Li7Au2 (P-31m)

This crystal was modelled from Pd7Au2 (P-31m) by replacing Pd by Li.

The geometry is from PBEsol (VASP, 520 eV cutoff) under symmetry constraints. Values from the machine-learned potential SevenNet-l3i5, r2SCAN (GPAW) and LDA (our DFT code) follow a separate relaxation.

Computing times, on virtual CPUs of a shared AMD EPYC server
Method | k-points | One run
PBEsol (VASP) | 8×8×5 | not given
LDA (our DFT code) | 8×8×5 | 9.5 s on 1 CPU
r2SCAN (GPAW) | 8×8×5 | not given
rMS-RPBEl (VASP) | 8×8×5 | not given
HSE06 (our DFT code) | 8×8×5 | 29 s on 6 CPUs
HSE12s (our DFT code) | 8×8×5 | 32 s on 6 CPUs
SevenNet-l3i5 | n/a | under 1 s on 1 CPU
One run is the wall time to compute the 9-atom cell from scratch, at fixed geometry with those k-points, plus any analysis of its bands, orbitals and charges, which differs between methods.

The density of states is a broadened average over interpolated bands, and can be 20% or more from the value at the Fermi level itself.

data_Li7Au2
_symmetry_space_group_name_H-M 'P-31m'
_symmetry_Int_Tables_number 162
_cell_length_a 5.015
_cell_length_b 5.015
_cell_length_c 6.772
_cell_angle_alpha 90
_cell_angle_beta 90
_cell_angle_gamma 120
loop_
_atom_site_label
_atom_site_fract_x
_atom_site_fract_y
_atom_site_fract_z
Li1 0 0 0
Li2 0 0.3473 0.3126
Au1 0.3333 0.6667 0

Formation energy (eV/atom): PBEsol gives −0.253, SevenNet-l3i5 gives −0.265, r2SCAN gives −0.259, LDA gives −0.281
Volume per atom (Å³): PBEsol gives 16.39, SevenNet-l3i5 gives 17.93, r2SCAN gives 17.08, LDA gives 15.63
Bulk modulus (GPa): SevenNet-l3i5 gives 27
Density of states at E_F (states/eV per atom): PBEsol gives 0.34, r2SCAN gives 0.31, LDA gives 0.33
Highest phonon at Γ (cm⁻¹): SevenNet-l3i5 gives 349

It has no band gap in PBEsol. It has none in HSE06 or HSE12s either.

At 0 K, PBEsol in our DFT code finds no imaginary vibration at the zone centre.